Crystal record: Y4PSb3 (Cmmm)

Y4PSb3 was built from Y4AsSb3 (Cmmm) by replacing As by P.

We optimised the atoms and lattice with plane-wave r2SCAN in VASP, keeping the symmetry. For comparison we relaxed it with PBEsol (VASP) and the machine-learned potential MACE-MPA-0.

Computing times, on virtual CPUs of a shared AMD EPYC server
Method | k-points | One run
r2SCAN (VASP) | 6×6×10 | not given
r2SCAN (GPAW) | 6×6×10 | 5.9 min on 8 CPUs
PBEsol (VASP) | 6×6×10 | not given
SCAN+rVV10 (VASP) | 6×6×10 | not given
HSE06 (VASP) | 6×6×8 | not given
MACE-MPA-0 | n/a | under 1 s on 1 CPU
One run is the wall time to compute the 8-atom cell from scratch, at fixed geometry with those k-points, plus any analysis of its bands, orbitals and charges, which differs between methods. HSE06 (VASP) takes its exact exchange from every second k-point along each axis.

The formation energy's elemental references include orthorhombic P. The density of states is a broadened average over interpolated bands, and can be 20% or more from the value at the Fermi level itself. The k-mesh alone can make changes of about 3% in the density of states, so its trend here is hardly resolved.

{"space_group": "Cmmm (No. 65)", "abc_angstrom": [8.627, 12.166, 4.285], "angles": [90, 90, 90], "sites": [["P", "2d", 0, 0, 0.5], ["Y", "4g", 0.2345, 0, 0], ["Y", "4j", 0, 0.2415, 0.5], ["Sb", "2c", 0, 0.5, 0.5], ["Sb", "4e", 0.25, 0.25, 0]]}

Property | r2SCAN | PBEsol | MACE-MPA-0
Formation energy (eV/atom) | −1.482 | −1.276 | −1.244
Volume per atom (Å³) | 28.11 | 26.88 | 28.14
Bulk modulus (GPa) | n/a | n/a | 62
Density of states at E_F (states/eV per atom) | 0.11 | 0.16 | n/a

It has no band gap in r2SCAN, and the states at the Fermi level are mainly Y d and Sb p. It has none in HSE06 either.

At 0 K, MACE-MPA-0 finds no imaginary vibration in a supercell of 16 atoms.